Crystal record: LaGdGeN2O2 (P3m1)

This crystal was modelled from LaYCN2O2 (P3m1) by replacing C by Ge, then replacing Y by Lu, then replacing Lu by Gd.

VASP relaxed the cell in PBEsol, with PBE PAW potentials (N, O, Ge_d, La, Gd), a 520 eV cutoff, Gaussian smearing of 0.02 eV, at least 30 steps in each loop of a response to a field. That geometry also served for the hybrid HSE06 (VASP). A copy was also relaxed with the machine-learned potential MACE-MPA-0.

Computing times, on virtual CPUs of a shared Intel Xeon server
Method | k-points | One run
PBEsol (VASP) | 8×8×3 | 8.9 min on 4 CPUs
r2SCAN (VASP) | 8×8×3 | 12 min on 12 CPUs
B3PW91 (VASP) | 4×4×2 | 6.1 min on 16 CPUs
HSE06 (VASP) | 4×4×2 | 6.9 min on 16 CPUs
MACE-MPA-0 | n/a | under 1 s on 1 CPU
One run is the wall time to compute the 7-atom cell from scratch, at fixed geometry with those k-points, plus any analysis of its bands, orbitals and charges, which differs between methods.

PBEsol: Without U the 4f levels lie too near the Fermi level. HSE06: An open 4f shell can settle in one of several states. The spins were started parallel, and another order may lie lower.

The crystal is trigonal (P3m1). Its primitive cell in JSON:
{"lattice_angstrom": [[3.8616, 0.0, 0.0], [-1.9308, 3.3442, 0.0], [0.0, 0.0, 9.1424]], "species": ["Ge", "N", "N", "O", "O", "Gd", "La"], "fractional": [[0.6667, 0.3333, 0.6758], [0.6667, 0.3333, 0.4912], [0.6667, 0.3333, 0.8604], [0.0, 0.0, 0.2818], [0.3333, 0.6667, 0.0958], [0.3333, 0.6667, 0.345], [0.0, 0.0, 0.018]]}

Band gap (eV): PBEsol gives 1.42, HSE06 gives 2.59
Formation energy (eV/atom): PBEsol gives −1.822, MACE-MPA-0 gives −1.836
Spin moment per atom (μB): PBEsol gives 1.00, HSE06 gives 1.00
Volume per atom (Å³): PBEsol gives 16.87, MACE-MPA-0 gives 17.37

In PBEsol the valence edge is mainly N p and O p; the conduction edge is mainly N p and Ge d.

At 0 K, MACE-MPA-0 finds no imaginary vibration in a supercell of 28 atoms.